Computed properties of Cd4HgSSeTe3 (Cm)

This crystal was derived from Cd5SSeTe3 (Cm; itself made from CdTe by substitution) by replacing 20% of the Cd by Hg in an ordered pattern.

Method
We optimised the atoms and lattice with plane-wave r2SCAN in our DFT code, keeping the symmetry. We then ran the hybrid HSE06 (VASP) on the result. For comparison we relaxed it with PBEsol (our DFT code).

Computing times, on virtual CPUs of a shared AMD EPYC server
Method | k-points | One run
r2SCAN (our DFT code) | 6×4×6 | 4.1 min on 2 CPUs
PBEsol (our DFT code) | 6×4×6 | 2.5 min on 1 CPU
HSE06 (VASP) | 3×3×3 | not given
One run is the wall time to compute the 10-atom cell from scratch, at fixed geometry with those k-points, plus any analysis of its bands, orbitals and charges, which differs between methods.

Spin-orbit coupling is left out of the properties listed below, though the crystal holds Hg and Te. The formation energy's elemental references include the S8 molecule.

Structure
data_Cd4HgSSeTe3
_symmetry_space_group_name_H-M 'Cm'
_symmetry_Int_Tables_number 8
_cell_length_a 23.34
_cell_length_b 4.484
_cell_length_c 6.3
_cell_angle_alpha 90
_cell_angle_beta 105.64
_cell_angle_gamma 90
loop_
_atom_site_label
_atom_site_fract_x
_atom_site_fract_y
_atom_site_fract_z
S1 0.7039 0 0.9532
Se1 0.2943 0 0.5416
Hg1 0.9994 0 0.0226
Cd1 0.61 0 0.6284
Cd2 0.2058 0 0.1674
Cd3 0.7903 0 0.7717
Cd4 0.3946 0 0.4148
Te1 0.8919 0 0.1424
Te2 0.502 0 0.7521
Te3 0.108 0 0.3559

Stability
At 0 K, r2SCAN finds no imaginary vibration at the zone centre. Its r2SCAN energy of mixing from Cd5SSeTe3 and Hg5SSeTe3 in the Cm structure is −11 meV/atom.

Properties
Method | Band gap (eV) | Formation energy (eV/atom) | Volume per atom (Å³) | Bulk modulus (GPa)
r2SCAN | 0.44 | −0.562 | 31.75 | n/a
HSE06 | 0.84 | n/a | n/a | n/a
PBEsol | 0.00 | −0.404 | 30.86 | 46

In r2SCAN the valence edge is mainly Te p.